Relaxed structures: ScInGa2O6

Biaxial strain was applied to ScInGa2O6 in the (0001) plane. Positive strain is tensile. The atoms and the rest of the lattice relaxed, so that the only stress is the imposed one.

ScInGa2O6 (R3), +0.8% biaxial strain in the (0001) plane, relaxed in PBEsol (VASP):
{"group": "R3", "cell": {"a": 5.262, "c": 13.686}, "sites": [["Ga", "3a", 0, 0, 0.1459], ["Ga", "3a", 0, 0, 0.6436], ["In", "3a", 0, 0, 0.3632], ["O", "9b", 0.0175, 0.3777, 0.9135], ["O", "9b", 0.0227, 0.6324, 0.4155], ["Sc", "3a", 0, 0, 0.8603]]}

ScInGa2O6 (R3), +1.6% biaxial strain in the (0001) plane, relaxed in PBEsol (VASP):
{"group": "R3", "cell": {"a": 5.304, "c": 13.59}, "sites": [["Ga", "3a", 0, 0, 0.1454], ["Ga", "3a", 0, 0, 0.6429], ["In", "3a", 0, 0, 0.3637], ["O", "9b", 0.0176, 0.3777, 0.9134], ["O", "9b", 0.023, 0.6329, 0.4156], ["Sc", "3a", 0, 0, 0.8608]]}

ScInGa2O6 (R3), +2.4% biaxial strain in the (0001) plane, relaxed in PBEsol (VASP):
{"group": "R3", "cell": {"a": 5.346, "c": 13.499}, "sites": [["Ga", "3a", 0, 0, 0.145], ["Ga", "3a", 0, 0, 0.6423], ["In", "3a", 0, 0, 0.3642], ["O", "9b", 0.0176, 0.3776, 0.9134], ["O", "9b", 0.0232, 0.6334, 0.4157], ["Sc", "3a", 0, 0, 0.8612]]}

ScInGa2O6 (R3), +2.4% biaxial strain in the (0001) plane, other dimensions held, relaxed in PBEsol (VASP):
{"group": "R3", "cell": {"a": 5.346, "c": 13.771}, "sites": [["Ga", "3a", 0, 0, 0.1449], ["Ga", "3a", 0, 0, 0.6423], ["In", "3a", 0, 0, 0.3622], ["O", "9b", 0.0175, 0.3763, 0.9141], ["O", "9b", 0.023, 0.6343, 0.4163], ["Sc", "3a", 0, 0, 0.8593]]}
